Computed properties of K2SeBr3Cl3 (R-3m)

This crystal was derived from K2SeBr6 (Fm-3m) by making a 2 + 2 superlattice of Br and Cl (111) planes.

Method
VASP relaxed the cell in r2SCAN, with PBE PAW potentials (Cl, K_sv, Se, Br), a 450 eV cutoff, Gaussian smearing of 0.02 eV. That geometry also served for the hybrid HSE06@PBE (GPAW). A copy was also relaxed with PBE (VASP) and the machine-learned potential MACE-MPA-0.

Computing times, on virtual CPUs of a shared server
Method | k-points | One run
r2SCAN (VASP) | 3×3×3 | not given
PBE (VASP) | 3×3×3 | not given
SCAN (VASP) | 3×3×3 | not given
HSE06@PBE (GPAW) | 2×2×2 | 5.2 min on 4 CPUs
MACE-MPA-0 | n/a | under 1 s on 1 CPU
One run is the wall time to compute the 18-atom cell from scratch, at fixed geometry with those k-points, plus any analysis of its bands, orbitals and charges, which differs between methods.

A machine-learned potential finds that this structure, once disturbed, distorts and gains at least 7 meV per atom. The formation energy's elemental references include the Br2 molecule.

Structure
The crystal is trigonal, R-3m (No. 166, hexagonal axes), with a = 7.245 Å, c = 35.366 Å. Its sites are K 6c (0, 0, 0.3699), 6c (0, 0, 0.1146); Se 6c (0, 0, 0.2523); Cl 18h (0.3493, 0.1747, 0.0408); Br 18h (0.5008, 0.0015, 0.1222). Se has 3 Br at 2.54 and 3 Cl at 2.45 Å.

Stability
At 0 K, MACE-MPA-0 finds it unstable, with imaginary vibration at the zone centre (down to 35i cm⁻¹).

Properties
Band gap (eV): r2SCAN gives 2.26, HSE06@PBE gives 2.79, PBE gives 2.04
Formation energy (eV/atom): r2SCAN gives −1.197, PBE gives −1.056, MACE-MPA-0 gives −1.139
Volume per atom (Å³): r2SCAN gives 29.77, PBE gives 31.93, MACE-MPA-0 gives 32.49

In r2SCAN the gap is direct in this ordered cell; the valence edge is mainly Br p; the conduction edge is mainly Se p and Cl p.